Relaxed structures: HfNbSe4

Sheets with different numbers of (100) layers were taken from layered HfNbSe4, stacked as in the bulk. Indices refer to the conventional cell of the ordered crystal (P2/m). On the hexagonal axes of the simpler crystal in which Nb and Hf aren't told apart, (100) is of the type {0001}. Each sheet stands free in vacuum, and its atoms and in-plane lattice relaxed.

A sheet of HfNbSe4 (P2/m), 1 layer, relaxed in PBE+D3(BJ) (GPAW):
6
Lattice="6.2091 0 0 0 3.5669 0 0 0 16.2901" pbc="T T F"
Se 2.099 0 6.513
Se 5.136 1.783 6.498
Hf 0 0 8.145
Nb 3.105 1.783 8.145
Se 4.11 0 9.777
Se 1.073 1.783 9.792

A sheet of HfNbSe4 (P2/m), 2 layers, relaxed in PBE+D3(BJ) (GPAW):
12
Lattice="6.1931 0 0 0 3.559 0 0 0 22.3499" pbc="T T F"
Se 2.094 0 6.502
Se 5.117 1.78 6.483
Hf 6.19 0 8.131
Nb 3.091 1.78 8.145
Se 4.098 0 9.769
Se 1.066 1.78 9.78
Se 2.102 0 12.581
Se 5.134 1.78 12.57
Hf 0.009 0 14.219
Nb 3.108 1.78 14.205
Se 4.105 0 15.848
Se 1.082 1.78 15.867
